Relaxed structures: MgZnO2

The Mg and Zn atoms of MgZnO2 were arranged in different patterns on the sites that they share. All patterns used one cell of 16 atoms with 8 of these sites, and the atoms and the lattice relaxed.

MgZnO2 (Imma), relaxed in r2SCAN (VASP):
{"group": "Imma", "cell": {"a": 5.998, "b": 8.48, "c": 5.988}, "sites": [["Mg", "4a", 0, 0, 0], ["Mg", "4c", 0.25, 0.25, 0.25], ["O", "4e", 0, 0.25, 0.0058], ["O", "4e", 0, 0.25, 0.4954], ["O", "8g", 0.25, 0.0027, 0.25], ["Zn", "4b", 0, 0, 0.5], ["Zn", "4d", 0.25, 0.25, 0.75]]}

MgZnO2 (Imma), relaxed in PBEsol (VASP):
{"group": "Imma", "cell": {"a": 6.008, "b": 8.491, "c": 5.992}, "sites": [["Mg", "4a", 0, 0, 0], ["Mg", "4c", 0.25, 0.25, 0.25], ["O", "4e", 0, 0.25, 0.0057], ["O", "4e", 0, 0.25, 0.4963], ["O", "8g", 0.25, 0.0024, 0.25], ["Zn", "4b", 0, 0, 0.5], ["Zn", "4d", 0.25, 0.25, 0.75]]}

MgZnO2 (Fd-3m), relaxed in r2SCAN (VASP):
{"group": "Fd-3m", "origin": 2, "cell": {"a": 8.474}, "sites": [["Mg", "16c", 0, 0, 0], ["O", "32e", 0.0026, 0.0026, 0.2474], ["Zn", "16d", 0, 0, 0.5]]}

MgZnO2 (Fd-3m), relaxed in PBEsol (VASP):
{"group": "Fd-3m", "origin": 2, "cell": {"a": 8.484}, "sites": [["Mg", "16d", 0, 0, 0.5], ["O", "32e", 0.0024, 0.0024, 0.7476], ["Zn", "16c", 0, 0, 0]]}
